Relaxed structures: ScSb3S6

In ScSb3S6, one Sc atom in 4 was replaced by In or La. All runs used one cell of 40 atoms, in which the atoms and the lattice relaxed.

ScSb3S6 (P21/m), relaxed in r2SCAN+D3(BJ):
{"group": "P2_1/m", "cell": {"a": 10.988, "b": 3.717, "c": 11.5, "beta": 97.79}, "sites": [["S", "2e", 0.0455, 0.25, 0.8997], ["S", "2e", 0.1137, 0.75, 0.4344], ["S", "2e", 0.2018, 0.25, 0.1964], ["S", "2e", 0.2726, 0.75, 0.7954], ["S", "2e", 0.3696, 0.25, 0.5506], ["S", "2e", 0.3702, 0.25, 0.0336], ["Sb", "2e", 0.0129, 0.25, 0.2877], ["Sb", "2e", 0.3364, 0.75, 0.4043], ["Sb", "2e", 0.4263, 0.25, 0.8351], ["Sc", "2e", 0.1816, 0.75, 0.0228]]}

ScSb3S6 (P21/m), relaxed in rVV10:
{"group": "P2_1/m", "cell": {"a": 11.174, "b": 3.797, "c": 11.54, "beta": 98.88}, "sites": [["S", "2e", 0.0455, 0.25, 0.9009], ["S", "2e", 0.1145, 0.75, 0.4428], ["S", "2e", 0.2027, 0.25, 0.2011], ["S", "2e", 0.2675, 0.75, 0.7975], ["S", "2e", 0.3691, 0.25, 0.0391], ["S", "2e", 0.3746, 0.25, 0.5561], ["Sb", "2e", 0.0134, 0.25, 0.2932], ["Sb", "2e", 0.3368, 0.75, 0.4068], ["Sb", "2e", 0.4223, 0.25, 0.8367], ["Sc", "2e", 0.1804, 0.75, 0.0244]]}

In substituting for Sc in ScSb3S6 (P21/m), 1 in 4, relaxed in r2SCAN+D3(BJ):
40
Lattice="0 -7.4586 0 10.9567 0 0.2115 -1.8863 3.7293 11.4746" pbc="T T T"
Sc 1.958 -0.932 0.286
S 3.981 -6.502 0.384
S 3.981 -2.822 0.384
In 1.761 -4.662 0.464
S 10.265 -0.932 1.358
S 10.134 -4.662 1.452
Sb 5.923 -4.662 1.961
Sb 5.937 -0.932 1.967
S 1.858 -6.585 2.363
S 1.858 -2.738 2.363
S 7.534 -6.528 2.491
S 7.534 -2.795 2.491
Sb -0.392 -2.774 3.346
Sb -0.392 0.909 3.346
Sb 2.992 -4.662 4.657
Sb 2.952 -0.932 4.726
S 0.472 -4.662 4.978
S 0.451 -0.932 5.058
S 6.134 -4.662 5.288
S 6.12 -0.932 5.283
S 3.074 -2.835 6.352
S 3.074 0.971 6.352
S 8.681 -2.776 6.735
S 8.681 0.911 6.735
Sb 6.16 -2.794 6.953
Sb 6.16 0.93 6.953
Sb 9.423 -4.662 8.343
Sb 9.499 -0.932 8.543
S 1.651 -0.932 8.84
S 1.456 2.797 9.156
S 7.211 -0.932 9.429
S 7.214 2.797 9.41
Sb 3.09 -2.804 9.623
Sb 3.09 0.939 9.623
S -1.216 -2.79 10.381
S -1.216 0.926 10.381
S 5.052 -0.932 11.216
S 5.1 2.797 11.235
Sc 7.082 -2.804 11.409
Sc 7.082 0.94 11.409

In substituting for Sc in ScSb3S6 (P21/m), 1 in 4, relaxed in rVV10:
40
Lattice="0 -7.6335 0 11.1484 0 0.1072 -2.0287 3.8167 11.4813" pbc="T T T"
Sc 1.96 -0.954 0.299
S 4.029 -6.671 0.417
S 4.029 -2.871 0.417
In 1.759 -4.771 0.46
S 10.422 -0.954 1.249
S 10.289 -4.771 1.332
Sb 6.063 -4.771 1.895
Sb 6.069 -0.954 1.887
S 1.867 -6.757 2.408
S 7.712 -6.682 2.388
S 7.712 -2.86 2.388
S 1.867 -2.785 2.408
Sb -0.431 -2.838 3.425
Sb -0.431 0.929 3.425
Sb 3.017 -4.771 4.656
Sb 2.963 -0.954 4.727
S 0.439 -4.771 5.07
S 6.128 -0.954 5.143
S 6.17 -4.771 5.153
S 0.402 -0.954 5.156
S 3.12 -2.907 6.385
S 3.12 0.999 6.385
S 8.795 -2.833 6.548
S 8.795 0.924 6.548
Sb 6.221 -2.859 6.852
Sb 6.221 0.95 6.852
Sb 9.536 -4.771 8.215
Sb 9.572 -0.954 8.365
S 1.54 -0.954 8.806
S 1.331 2.863 9.15
S 7.235 -0.954 9.291
S 7.245 2.863 9.262
Sb 2.998 -2.867 9.607
Sb 2.998 0.959 9.607
S -1.364 -2.884 10.384
S -1.364 0.976 10.384
S 5.045 -0.954 11.094
S 5.109 2.863 11.109
Sc 7.104 -2.877 11.31
Sc 7.104 0.968 11.31

La substituting for Sc in ScSb3S6 (P21/m), 1 in 4, relaxed in r2SCAN+D3(BJ):
40
Lattice="0 -7.5597 0 11.0906 0 0.2245 -1.8965 3.7798 11.3554" pbc="T T T"
La 2.048 -4.725 0.274
Sc 1.936 -0.945 0.337
S 4.149 -6.735 0.495
S 4.149 -2.714 0.495
S 10.298 -4.725 1.362
S 10.385 -0.945 1.376
Sb 6.146 -4.725 1.999
Sb 6.101 -0.945 2.012
S 1.88 -6.73 2.381
S 1.88 -2.719 2.381
S 7.723 -6.613 2.471
S 7.723 -2.837 2.471
Sb -0.38 -2.814 3.313
Sb -0.38 0.924 3.313
Sb 2.956 -4.725 4.712
Sb 2.937 -0.945 4.719
S 0.437 -4.725 4.956
S 0.396 -0.945 5.023
S 6.003 -0.945 5.246
S 6.087 -4.725 5.266
S 3.019 -2.856 6.36
S 3.019 0.966 6.36
S 8.692 -2.819 6.55
S 8.692 0.929 6.55
Sb 6.213 -2.829 6.911
Sb 6.213 0.939 6.911
Sb 9.487 -0.945 8.067
Sb 9.612 -4.725 8.442
S 1.639 -0.945 8.981
S 1.525 2.835 9.079
S 7.283 2.835 9.24
S 7.346 -0.945 9.275
Sb 3.165 -2.867 9.585
Sb 3.165 0.977 9.585
S -1.246 -2.977 10.163
S -1.246 1.087 10.163
S 5.161 -0.945 11.078
S 5.224 2.835 11.14
Sc 7.224 -2.85 11.276
Sc 7.224 0.96 11.276

La substituting for Sc in ScSb3S6 (P21/m), 1 in 4, relaxed in rVV10:
40
Lattice="0 -7.7174 0 11.2897 0 0.1031 -2.0551 3.8587 11.3701" pbc="T T T"
La 2.061 -4.823 0.286
Sc 1.951 -0.965 0.333
S 4.187 -6.869 0.53
S 4.187 -2.778 0.53
S 10.47 -4.823 1.222
S 10.562 -0.965 1.24
Sb 6.29 -4.823 1.905
Sb 6.253 -0.965 1.925
S 1.889 -6.874 2.414
S 7.913 -6.748 2.351
S 7.913 -2.899 2.351
S 1.889 -2.773 2.414
Sb -0.425 -2.872 3.378
Sb -0.425 0.942 3.378
Sb 2.96 -4.823 4.719
Sb 2.944 -0.965 4.728
S 0.383 -4.823 5.053
S 6.1 -4.823 5.108
S 0.341 -0.965 5.114
S 6.018 -0.965 5.091
S 3.071 -2.92 6.404
S 8.796 -2.875 6.359
S 8.796 0.945 6.359
S 3.071 0.991 6.404
Sb 6.268 -2.891 6.795
Sb 6.268 0.962 6.795
Sb 9.59 -0.965 7.936
Sb 9.683 -4.823 8.26
S 1.487 -0.965 8.974
S 7.37 -0.965 9.128
S 1.373 2.894 9.101
S 7.303 2.894 9.092
Sb 3.054 -2.922 9.578
Sb 3.054 0.993 9.578
S -1.396 -3.037 10.178
S -1.396 1.108 10.178
S 5.147 -0.965 10.939
S 5.21 2.894 11.002
Sc 7.245 -2.909 11.166
Sc 7.245 0.98 11.166
